Relaxed structures: Mg2ZrO4

In Mg2ZrO4, every Zr atom was replaced by Sn or Hf. Each began in the structure of Mg2ZrO4, and the atoms and the lattice relaxed within its symmetry.

Mg2SnO4 (Imma), relaxed in PBEsol (GPAW):
{"group": "Imma", "cell": {"a": 6.056, "b": 6.226, "c": 8.619}, "sites": [["Mg", "4d", 0.25, 0.25, 0.75], ["Mg", "4e", 0, 0.25, 0.138], ["O", "8h", 0, 0.0184, 0.7354], ["O", "8i", 0.2337, 0.25, 0.5037], ["Sn", "4b", 0, 0, 0.5]]}
